Hexagonal Dy3Mn2Co9B4 from first principles

The starting structure is that of Pr3Co11B4 (P6/mmm), with Pr replaced by Dy, and the Co on one of its sites replaced by Mn.

VASP relaxed the atoms and the lattice in PBE, with PBE PAW potentials (B, Mn_pv, Co, Dy_3), a 520 eV cutoff, Gaussian smearing of 0.1 eV and 6×6×3 k-points along the computed cell's own vectors. The spins are collinear and spin–orbit coupling is left out, so no moment has an orbital part. An atom's moment is the part within a sphere round it, so the atoms' moments needn't add up to the cell's. In a test, such moments on V to Ni lay typically 0.2 to 0.4 μB from measured ordered moments. In a test, a search of spin orders like the one below ended with antiparallel spins for three in four known antiferromagnets, and with parallel ones for seven in eight ferromagnets.

Computing times, on virtual CPUs of a shared Intel Xeon server
Method | k-points | Work | Runs | Total CPU time
PBE (VASP) | 6×6×3 | 1 cell of 18 atoms, relaxed | 5 | 56 min
A total includes any relaxation, mostly from another method's geometry, and further runs for band edges, spin states, other properties or references, whose cells and meshes can differ.

The 4f electrons of Dy are frozen in the core, as in Dy³⁺, so no computed moment includes theirs. By Hund's rules the free ion has 10 μB, from spin and orbit together, and a crystal's field can lower that. The PBE formation energy is against the pure elements, each relaxed by the same method, and has no fitted corrections. In a test on known compounds, such values lay typically 0.05 eV per atom from measured enthalpies, and over 0.18 in one case of ten. It doesn't show whether the crystal is stable against other compounds.

Net spin moment of the 18-atom cell, without the 4f electrons of Dy: PBE gives 0.00 μB
Formation energy: PBE gives −0.388 eV/atom
Volume: PBE gives 11.99 Å³ per atom

In PBE the state given has antiparallel spins that cancel, and no gap or one of under 0.1 eV. Its spins started with sizes of 4 μB on Mn. The crystal was first relaxed from a start with parallel spins, and one other pattern of signs was then tried at that geometry. That lay 49 meV per atom of Mn below the first state, so it was relaxed in its turn and is the one given. The first had parallel spins, with a net moment of 7.11 μB for this cell. An order that wasn't tried may lie lower. The relaxation kept the symmetry of the atoms and their starting spins. Any distortions of under 0.02 Å were then averaged out.

The crystal is hexagonal (P6/mmm). Its 18-atom cell in extended XYZ format, in Å:
18
Lattice="5.0777 0 0 -2.5388 4.3974 0 0 0 9.6655" pbc="T T T"
B 2.539 1.466 6.275
B 0 2.932 6.275
B 0 2.932 3.391
B 2.539 1.466 3.391
Mn 2.539 1.466 0
Mn 0 2.932 0
Co 2.539 0 4.833
Co 1.269 2.199 4.833
Co -1.269 2.199 2.004
Co 2.539 0 2.004
Co 1.269 2.199 2.004
Co -1.269 2.199 7.662
Co 2.539 0 7.662
Co 1.269 2.199 7.662
Co -1.269 2.199 4.833
Dy 0 0 6.373
Dy 0 0 3.293
Dy 0 0 0

Spin moments in μB, without the 4f electrons of Dy, in the same order of atoms:
PBE: −0.01 0.01 0.01 −0.01 2.99 −2.99 0.00 0.00 0.00 0.00 0.00 0.00 0.00 0.00 0.00 0.00 0.00 0.00